Relaxed structures: SnBi2Sb

In SnBi2Sb, a fraction x of the Sb atoms was replaced by As. Every composition used one cell of 12 atoms with 3 of these sites, and the atoms and the lattice relaxed.

SnBi2Sb (C2/m), relaxed in r2SCAN (VASP):
{"group": "C2/m", "cell": {"a": 7.858, "b": 4.459, "c": 7.665, "beta": 109.1}, "sites": [["Bi", "4i", 0.2488, 0.5, 0.2474], ["Sb", "2d", 0, 0.5, 0.5], ["Sn", "2a", 0, 0, 0]]}

SnBi2Sb (C2/m), relaxed in PBEsol (VASP):
{"group": "C2/m", "cell": {"a": 7.831, "b": 4.414, "c": 7.56, "beta": 109.06}, "sites": [["Bi", "4i", 0.2491, 0.5, 0.2479], ["Sb", "2d", 0, 0.5, 0.5], ["Sn", "2a", 0, 0, 0]]}

SnBi2Sb (C2/m), relaxed in optPBE-vdW (VASP):
{"group": "C2/m", "cell": {"a": 7.973, "b": 4.515, "c": 7.768, "beta": 109.03}, "sites": [["Bi", "4i", 0.2491, 0.5, 0.2484], ["Sb", "2d", 0, 0.5, 0.5], ["Sn", "2a", 0, 0, 0]]}

Sn3Bi6Sb2As (C2/m), unstable to distortion according to a learned potential, relaxed in PBEsol (VASP):
{"group": "C2/m", "cell": {"a": 7.741, "b": 13.099, "c": 7.521, "beta": 108.97}, "sites": [["As", "2c", 0, 0, 0.5], ["Bi", "4i", 0.2347, 0, 0.2471], ["Bi", "8j", 0.2402, 0.1603, 0.742], ["Sb", "4h", 0, 0.3369, 0.5], ["Sn", "2b", 0, 0.5, 0], ["Sn", "4g", 0, 0.1761, 0]]}

Sn3Bi6Sb2As (C2/m), unstable to distortion according to a learned potential, relaxed in optPBE-vdW (VASP):
{"group": "C2/m", "cell": {"a": 7.886, "b": 13.418, "c": 7.717, "beta": 108.94}, "sites": [["As", "2c", 0, 0, 0.5], ["Bi", "4i", 0.2357, 0, 0.2483], ["Bi", "8j", 0.2405, 0.1605, 0.7421], ["Sb", "4h", 0, 0.3365, 0.5], ["Sn", "2b", 0, 0.5, 0], ["Sn", "4g", 0, 0.1751, 0]]}

Sn3Bi6SbAs2 (C2/m), unstable to distortion according to a learned potential, relaxed in PBEsol (VASP):
{"group": "C2/m", "cell": {"a": 7.652, "b": 12.985, "c": 7.465, "beta": 108.94}, "sites": [["As", "4h", 0, 0.1704, 0.5], ["Bi", "4i", 0.2297, 0, 0.7317], ["Bi", "8j", 0.2452, 0.1732, 0.2568], ["Sb", "2d", 0, 0.5, 0.5], ["Sn", "2a", 0, 0, 0], ["Sn", "4g", 0, 0.3431, 0]]}

Sn3Bi6SbAs2 (C2/m), unstable to distortion according to a learned potential, relaxed in optPBE-vdW (VASP):
{"group": "C2/m", "cell": {"a": 7.801, "b": 13.293, "c": 7.659, "beta": 108.9}, "sites": [["As", "4h", 0, 0.1704, 0.5], ["Bi", "4i", 0.2308, 0, 0.7326], ["Bi", "8j", 0.2458, 0.173, 0.2575], ["Sb", "2d", 0, 0.5, 0.5], ["Sn", "2a", 0, 0, 0], ["Sn", "4g", 0, 0.3422, 0]]}

SnBi2As (C2/m), relaxed in r2SCAN (VASP):
{"group": "C2/m", "cell": {"a": 7.614, "b": 4.332, "c": 7.47, "beta": 108.96}, "sites": [["As", "2d", 0, 0.5, 0.5], ["Bi", "4i", 0.2455, 0, 0.7353], ["Sn", "2a", 0, 0, 0]]}

SnBi2As (C2/m), relaxed in PBEsol (VASP):
{"group": "C2/m", "cell": {"a": 7.568, "b": 4.289, "c": 7.403, "beta": 108.88}, "sites": [["As", "2d", 0, 0.5, 0.5], ["Bi", "4i", 0.2448, 0, 0.7333], ["Sn", "2a", 0, 0, 0]]}

SnBi2As (C2/m), relaxed in optPBE-vdW (VASP):
{"group": "C2/m", "cell": {"a": 7.716, "b": 4.385, "c": 7.601, "beta": 108.77}, "sites": [["As", "2d", 0, 0.5, 0.5], ["Bi", "4i", 0.2448, 0, 0.7334], ["Sn", "2a", 0, 0, 0]]}
